Trigonal LiAgO2 from first principles

This crystal was modelled from LiCuO2 (R-3m) by replacing Cu by Ag.

The DFT code relaxed the cell in PBEsol, with the DFT code's soft PAW datasets, plane waves to 420 eV, Gaussian smearing of 0.1 eV. A copy was also relaxed with the machine-learned potential MACE-MPA-0.

Computing times, on virtual CPUs of a shared Intel Xeon (Granite Rapids) server
Method | k-points | One run
PBEsol | 15×15×15 | 94 s on 2 CPUs
r2SCAN | 15×15×15 | 2.5 min on 1 CPU
MACE-MPA-0 | n/a | under 1 s on 1 CPU
One run is the wall time to compute the 8-atom cell from scratch, at fixed geometry with those k-points, plus any analysis of its bands, orbitals and charges, which differs between methods.

A machine-learned potential finds that this structure, once disturbed, distorts and gains at least 167 meV per atom. The density of states is a broadened average over interpolated bands, and can be 20% or more from the value at the Fermi level itself. The orbitals' densities at the program's own Fermi level add up to more than the PBEsol density of states. Two such values in three are over 10% too low, and some by half.

The crystal is trigonal (R-3m). Its 8-atom cell in extended XYZ format, in Å:
8
Lattice="3.1404 0 0 -1.5702 -2.7197 0 -1.5702 0.9066 -9.6636" pbc="T T T"
Li 0 0 -7.248
Li 0 -1.813 -2.416
O -1.57 -0.907 -8.445
O 0 -1.813 -6.05
O 0 0 -3.614
O 1.57 -0.907 -1.218
Ag 0 0 0
Ag -1.57 -0.907 -4.832

Formation energy (eV/atom): PBEsol gives −0.625, MACE-MPA-0 gives −0.721
Volume per atom (Å³): PBEsol gives 10.32, MACE-MPA-0 gives 10.72
Density of states within 0.4 eV of E_F (states/eV per atom): PBEsol gives 1.03

It has no band gap in PBEsol, and the states at the Fermi level are mainly O p and Ag d.

At 0 K, PBEsol finds it unstable, with imaginary vibration at the zone centre (down to 300i cm⁻¹).